Relaxed structures: YGe2TaO8

The amount of S in YGe2TaO8 was varied, by putting it in place of one O atom (site 1 of 2) in cells of 48 and 12 atoms. In each cell the atoms and the lattice relaxed.

YGe2TaO8 (I-4m2), relaxed in LDA (GPAW):
{"group": "I-4m2", "cell": {"a": 6.706, "c": 6.186}, "sites": [["Ge", "2b", 0, 0, 0.5], ["Ge", "2c", 0, 0.5, 0.25], ["O", "8i", 0, 0.1997, 0.6846], ["O", "8i", 0, 0.3234, 0.0414], ["Ta", "2d", 0, 0.5, 0.75], ["Y", "2a", 0, 0, 0]]}

S substituting for O (site 1 of 2) in YGe2TaO8 (I-4m2), 3.12% S, relaxed in PBEsol (VASP):
48
Lattice="6.7489 0.0129 -6.2355 6.755 -0.0336 6.242 0.0137 -6.8889 6.264" pbc="T T T"
O 6.66 -1.223 -4.31
Ge 6.747 -3.383 -1.596
Ta 3.373 -0.043 -1.547
Ta 10.147 -0.046 -1.547
O 3.472 -2.089 -1.155
O 10.163 -2.119 -1.159
O 6.798 -4.643 -0.362
O 6.653 -2.26 -0.249
Y 6.768 -0.059 -0.071
Y 6.774 -6.82 0.021
O 8.972 -0.18 0.21
O 2.207 -0.036 0.316
O 4.694 -3.533 1.143
O 8.76 -3.451 1.143
Ta 6.721 -3.476 1.538
Ge 3.42 -0.029 1.581
Ge 10.109 -0.045 1.567
O 6.775 -5.48 1.97
O 6.681 -1.505 1.976
O 10.14 -1.26 2.834
O 3.429 -5.725 2.907
O 10.202 -5.706 2.891
O 3.446 -1.233 2.86
Ge 6.761 -6.8 3.133
Y 3.332 -3.47 3.107
Y 10.108 -3.482 3.12
Ge 6.762 -0.281 3.22
O 12.315 -3.44 3.345
O 5.528 -3.503 3.389
O 7.918 -3.445 3.409
O 1.182 -3.023 3.407
O 8.114 -6.864 4.249
O 5.437 -6.879 4.28
O 5.411 -0.13 4.321
O 8.133 -0.329 4.357
Ge 6.711 -3.48 4.682
O 3.302 -4.849 5.106
O 10.086 -4.846 5.119
O 6.66 -2.215 5.928
O 6.733 -4.64 5.995
Ge 3.341 -3.475 6.216
Ge 10.123 -3.47 6.224
O 4.599 -6.877 6.528
O 11.325 -6.839 6.548
O 8.77 -3.295 7.348
O 4.692 -3.447 7.366
Ta 6.696 -3.22 7.746
S 7.381 -5.5 8.357

S substituting for O (site 1 of 2) in YGe2TaO8 (I-4m2), 3.12% S, relaxed in r2SCAN (VASP):
48
Lattice="6.7621 0.0145 -6.2547 6.7632 -0.036 6.2559 0.0116 -6.9088 6.2828" pbc="T T T"
O 6.689 -1.225 -4.314
Ge 6.761 -3.385 -1.601
Ta 3.377 -0.045 -1.553
Ta 10.163 -0.05 -1.552
O 3.466 -2.091 -1.144
O 10.171 -2.122 -1.147
O 6.799 -4.655 -0.385
O 6.683 -2.265 -0.256
Y 6.776 -0.056 -0.081
Y 6.786 -6.833 0.022
O 8.986 -0.162 0.216
O 2.211 -0.024 0.328
O 4.71 -3.534 1.13
O 8.775 -3.474 1.129
Ta 6.735 -3.482 1.541
Ge 3.427 -0.031 1.584
Ge 10.124 -0.049 1.566
O 6.779 -5.49 1.985
O 6.705 -1.522 1.998
O 10.147 -1.265 2.826
O 3.41 -5.741 2.899
O 10.233 -5.725 2.886
O 3.442 -1.236 2.856
Ge 6.77 -6.816 3.137
Y 3.343 -3.481 3.114
Y 10.128 -3.495 3.124
Ge 6.768 -0.298 3.236
O 5.541 -3.505 3.41
O 7.936 -3.46 3.428
O 12.334 -3.397 3.366
O 1.191 -3.054 3.429
O 8.128 -6.881 4.242
O 5.438 -6.899 4.27
O 5.412 -0.158 4.327
O 8.143 -0.328 4.357
Ge 6.728 -3.488 4.693
O 3.318 -4.868 5.134
O 10.113 -4.863 5.144
O 6.681 -2.225 5.938
O 6.742 -4.656 5.985
Ge 3.349 -3.49 6.233
Ge 10.139 -3.482 6.237
O 4.602 -6.914 6.551
O 11.343 -6.871 6.578
O 4.705 -3.449 7.37
O 8.783 -3.317 7.353
Ta 6.709 -3.22 7.764
S 7.299 -5.525 8.389

S substituting for O (site 1 of 2) in YGe2TaO8 (I-4m2), 3.12% S, relaxed in LDA (SIESTA):
48
Lattice="6.6761 0 -6.2233 6.6927 -0.0428 6.2412 0.0302 -6.8115 6.2557" pbc="T T T"
O 6.517 -1.212 -4.327
O 8.034 -0.021 -1.98
Ge 6.666 -3.333 -1.592
Ta 3.364 -0.062 -1.543
Ta 10.054 -0.077 -1.539
O 3.494 -2.083 -1.17
O 6.781 -4.583 -0.335
O 6.499 -2.23 -0.226
Y 6.736 -6.744 0.015
Ge 9.972 -3.449 -0.011
Y 6.725 -0.05 -0.046
O 8.901 -0.292 0.214
O 2.194 -0.132 0.302
O 1.976 -3.165 1.114
O 4.629 -3.557 1.167
O 8.656 -3.379 1.17
Ta 6.637 -3.438 1.542
Ge 3.397 -0.058 1.582
Ge 10.044 -0.08 1.573
O 6.561 -1.472 1.95
O 6.763 -5.422 1.958
O 3.491 -5.687 2.933
O 10.062 -5.674 2.908
O 10.092 -1.285 2.859
O 3.483 -1.248 2.879
Ge 6.721 -6.739 3.137
Y 3.266 -3.459 3.106
Y 9.995 -3.477 3.128
Ge 6.715 -0.258 3.206
O 12.198 -3.52 3.321
O 5.453 -3.508 3.364
O 7.823 -3.352 3.395
O 1.149 -2.862 3.393
O 5.423 -6.813 4.319
O 5.374 -0.066 4.323
O 8.078 -0.368 4.361
Ge 6.619 -3.439 4.679
O 3.431 -2.128 5.044
O 3.219 -4.815 5.084
O 9.937 -4.822 5.106
O 6.524 -2.183 5.937
O 6.692 -4.588 6.019
Ge 10.018 -3.454 6.224
O 4.584 -6.741 6.511
O 11.242 -6.731 6.513
O 4.638 -3.462 7.381
Ta 6.615 -3.189 7.738
S 7.483 -5.405 8.366

S substituting for O (site 1 of 2) in YGe2TaO8 (I-4m2), 12.5% S, relaxed in PBEsol (VASP):
12
Lattice="3.3392 3.7275 -3.2225 -3.3392 -3.6378 -3.1252 -3.3392 3.6378 3.1252" pbc="T T T"
S 0 1.529 -4.369
O -1.173 3.908 -2.955
O 1.173 3.908 -2.955
O -1.347 -0.098 -1.963
Ta -3.339 0.235 -1.575
Ge 0 3.725 -1.623
O -3.339 2.207 -1.196
O 0 2.448 -0.425
O 0 4.939 -0.292
Y 0 7.213 -0.181
Ge -3.339 3.5 0.017
O -1.993 3.539 1.163

S substituting for O (site 1 of 2) in YGe2TaO8 (I-4m2), 12.5% S, relaxed in LDA (GPAW):
12
Lattice="3.304 3.6824 -3.2044 -3.304 -3.6067 -3.1227 -3.304 3.6067 3.1227" pbc="T T T"
S 0 1.51 -4.364
O -1.165 3.875 -2.944
O 1.165 3.875 -2.944
O -1.344 -0.112 -1.946
Ta -3.304 0.245 -1.555
Ge 0 3.679 -1.606
O -3.304 2.187 -1.199
O 0 2.382 -0.431
O 0 4.883 -0.271
Y 0 7.143 -0.171
Ge -3.304 3.47 0.028
O -1.96 3.495 1.177
